Tetragonal MnNi9Ga2 from first principles

The starting structure is Materials Project mp-1222110.

VASP relaxed the atoms and the lattice in PBE, with PBE PAW potentials (Mn_pv, Ni_pv, Ga_d), a 520 eV cutoff, Gaussian smearing of 0.1 eV and 8×8×3 k-points along the computed cell's own vectors. The spins are collinear and spin–orbit coupling is left out, so no moment has an orbital part. An atom's moment is the part within a sphere round it, so the atoms' moments needn't add up to the cell's. In a test, such moments on V to Ni lay typically 0.2 to 0.4 μB from measured ordered moments. In a test, a search of spin orders like the one below ended with antiparallel spins for three in four known antiferromagnets, and with parallel ones for seven in eight ferromagnets.

Computing times, on virtual CPUs of a shared Intel Xeon server
Method | k-points | Work | Runs | Total CPU time
PBE (VASP) | 8×8×3 | 1 cell of 12 atoms, relaxed | 5 | 4.4 h
A total includes any relaxation, mostly from another method's geometry, and further runs for band edges, spin states, other properties or references, whose cells and meshes can differ.

The PBE formation energy is against the pure elements, each relaxed by the same method, and has no fitted corrections. In a test on known compounds, such values lay typically 0.05 eV per atom from measured enthalpies, and over 0.18 in one case of ten. It doesn't show whether the crystal is stable against other compounds.

Property | Method and value
Net spin moment of the 12-atom cell | PBE gives 5.35 μB
Formation energy | PBE gives −0.226 eV/atom
Volume | PBE gives 11.33 Å³ per atom

In PBE the state given has parallel spins, and no gap or one of under 0.1 eV. Its spins started with sizes of 4 μB on Mn and 1.5 μB on Ni. The crystal was first relaxed from a start with parallel spins, and two other patterns of signs were then tried at that geometry. The first state is the one given. The nearest other had antiparallel spins that cancel, and lay within 1 meV per atom of Mn or Ni of it, above or below. So small a difference leaves the true order open. The relaxation kept the symmetry of the atoms and their starting spins. Any distortions of under 0.02 Å were then averaged out.

The crystal is tetragonal (P4/mmm). Its 12-atom cell in fractional coordinates:
a, b, c = 3.577, 3.577, 10.623 Å; α, β, γ = 90°, 90°, 90°
Mn 0 0 0
Ni 0.5 0.5 0
Ni 0.5 0.5 0.3321
Ni 0.5 0.5 0.6679
Ni 0.5 0 0.1644
Ni 0.5 0 0.5
Ni 0.5 0 0.8356
Ni 0 0.5 0.1644
Ni 0 0.5 0.5
Ni 0 0.5 0.8356
Ga 0 0 0.3335
Ga 0 0 0.6665

Spin moments in μB, in the same order of atoms:
PBE: 3.06 0.48 0.18 0.18 0.35 0.16 0.35 0.35 0.16 0.35 −0.03 −0.03